BiSbSeS2 (R3m)

BiSbSeS2 was derived from BiSbTe3 (R3m; itself made from Sb2Te3 by substitution) by replacing Te by S, then replacing 33.3% of the S by Se in an ordered pattern.

Structure relaxed by PBE+D3(BJ) in our DFT code. Also run on that structure: the hybrid HSE06+D3(BJ)-ATM (our DFT code). Relaxed separately: the machine-learned potential PET-OMat-S+D3(BJ).

Computing times, on virtual CPUs of a shared Intel Xeon (Granite Rapids) server
Method | k-points | One run
PBE+D3(BJ) (our DFT code) | 8×8×8 | 66 s on 1 CPU
r2SCAN+D3(BJ) (VASP) | 8×8×8 | not given
HSE06+D3(BJ)-ATM (our DFT code) | 5×5×5 | 4.5 min on 1 CPU
PET-OMat-S+D3(BJ) | n/a | under 1 s on 1 CPU
One run is the wall time to compute the 5-atom cell from scratch, at fixed geometry with those k-points, plus any analysis of its bands, orbitals and charges, which differs between methods.

Spin-orbit coupling is left out of the properties listed below, though the crystal holds Bi. The formation energy's elemental references include the S8 molecule.

Property | PBE+D3(BJ) | HSE06+D3(BJ)-ATM | PET-OMat-S+D3(BJ)
Band gap (eV) | 0.30 | 0.62 | n/a
Formation energy (eV/atom) | −0.397 | n/a | −0.391
Volume per atom (Å³) | 25.39 | n/a | 25.56
Bulk modulus (GPa) | 39 | n/a | 35
Harmonic-mean electron mass (m_e) | 0.237 | n/a | n/a

In PBE+D3(BJ) the gap is direct.

At 0 K, PBE+D3(BJ) finds no imaginary vibration at the zone centre. Its PBE+D3(BJ) energy of mixing from BiSbS3 and BiSbSe3 in the R3m structure is −13 meV/atom.

data_BiSbSeS2
_symmetry_space_group_name_H-M 'R3m'
_symmetry_Int_Tables_number 160
_cell_length_a 3.996
_cell_length_b 3.996
_cell_length_c 27.54
_cell_angle_alpha 90
_cell_angle_beta 90
_cell_angle_gamma 120
loop_
_atom_site_label
_atom_site_fract_x
_atom_site_fract_y
_atom_site_fract_z
Sb1 0 0 0.3977
Se1 0 0 0.7878
S1 0 0 0.2137
S2 0 0 0.0003
Bi1 0 0 0.6005